Relaxed structures: In3GaO6

Shear strain was applied to In3GaO6 between [11-20] and [0001]. The strain is the decrease of the right angle between them, in hundredths of a radian. Only the atoms relaxed in the strained cells.

In3GaO6 (R3), +1.5% shear strain between [11-20] and [0001], relaxed in PBE (VASP):
10
Lattice="2.6912 -4.7957 -1.5746 -0.0361 -4.8161 3.1493 -2.7635 -4.8366 -1.5746" pbc="T T T"
O -1.005 -6.043 -1.756
O 1.1 -8.362 -1.537
O -1.985 -8.39 -0.239
In -0.096 -12.389 0.001
In -0.065 -9.276 0.002
O 1.958 -6.021 0.048
In -0.04 -5.219 -0.001
Ga -0.012 -2.129 -0.001
O -1.09 -6.049 1.703
O 0.693 -8.364 1.781

In3GaO6 (R3), +3% shear strain between [11-20] and [0001], relaxed in PBE (VASP):
10
Lattice="2.6551 -4.7752 -1.5746 -0.0722 -4.8161 3.1493 -2.7996 -4.857 -1.5746" pbc="T T T"
O -1.053 -6.049 -1.755
O 1.035 -8.352 -1.533
O -2.051 -8.408 -0.24
In -0.192 -12.389 0.001
In -0.131 -9.276 0.003
O 1.916 -6.004 0.047
In -0.08 -5.219 -0.002
Ga -0.023 -2.128 -0.002
O -1.137 -6.06 1.699
O 0.633 -8.357 1.781

In3GaO6 (R3), +4.5% shear strain between [11-20] and [0001], relaxed in PBE (VASP):
10
Lattice="2.619 -4.7548 -1.5746 -0.1084 -4.8161 3.1493 -2.8357 -4.8775 -1.5746" pbc="T T T"
O -1.102 -6.054 -1.753
O 0.969 -8.342 -1.528
O -2.118 -8.426 -0.241
In -0.288 -12.39 0.002
In -0.196 -9.274 0.005
O 1.873 -5.988 0.045
In -0.121 -5.22 -0.003
Ga -0.033 -2.126 -0.003
O -1.183 -6.071 1.695
O 0.574 -8.35 1.781
